Crystal record: Zr5Sc3Fe2Co6 (C2)

This crystal was modelled from Sc4FeCo3 (I4/mmm) by replacing 62.5% of the Sc by Zr in an ordered pattern.

The geometry is from r2SCAN (VASP, 450 eV cutoff) under symmetry constraints. Values from PBEsol (VASP) follow a separate relaxation.

Computing times, on virtual CPUs of a shared Intel Xeon server
Method | k-points | One run
r2SCAN (VASP) | 6×6×6 | not given
r2SCAN (GPAW) | 6×6×6 | 68 min on 8 CPUs
PBEsol (VASP) | 6×6×6 | not given
PBEsol+DMFT (w2dynamics) | 6×6×6 | not given
One run is the wall time to compute the 16-atom cell from scratch, at fixed geometry with those k-points, plus any analysis of its bands, orbitals and charges, which differs between methods. DMFT's k-points and times are for primitive cells, which can have fewer atoms, and one run covers its bands and all the iterations of its loop.

r2SCAN tends to overstate a metal's moments. Bulk Zr5Sc3Fe2Co6 was computed with parallel spins. At its relaxed geometry under PBEsol, one antiparallel start ends about 35 meV per magnetic atom higher, and no other order was tried. That test may not hold for r2SCAN, which finds much larger moments.

The crystal is monoclinic (C2). Its primitive cell in POSCAR format:
Zr5Sc3Fe2Co6
1.0
-4.4983 4.489 0
-4.4992 -4.4899 0
2.2496 2.245 6.3471
Zr Sc Fe Co
5 3 2 6
Direct
0.75 0.3749 0.2499
0.75 0.1255 0.7509
0.25 0.6279 0.7558
0.75 0.8725 0.2449
0.25 0.3726 0.2451
0.25 0.8761 0.2521
0.75 0.6255 0.751
0.25 0.1239 0.7479
0.9966 0.0053 0.0027
0.5034 0.4974 0.0027
0.9993 0.4992 0.0008
0.5007 0.0017 0.0008
0.999 0.2522 0.4994
0.501 0.7472 0.4994
0.5013 0.2518 0.4982
0.9987 0.7464 0.4982

At 0 K, the machine-learned potential MACE-MPA-0 finds no imaginary vibration in a supercell of 64 atoms. Its r2SCAN energy of mixing from Sc4FeCo3 and Zr4FeCo3 in the I4/mmm structure is −47 meV/atom.

Property | Method and value
Formation energy (eV/atom) | r2SCAN gives −0.285, PBEsol gives −0.320
Spin moment per atom (μB) | r2SCAN gives 0.27, PBEsol gives 0.20
Volume per atom (Å³) | r2SCAN gives 16.02, PBEsol gives 15.15

It has no band gap in r2SCAN. Dynamical mean-field theory (PBEsol+DMFT in w2dynamics; U = 7.3 eV and J = 0.88 eV on Co d; U = 6.6 eV and J = 0.82 eV on Fe d) describes the paramagnet at 600 K. Such results depend on U and J. The paramagnet is a Fermi liquid. It has a mass enhancement of 1.7 and no large unscreened d moment.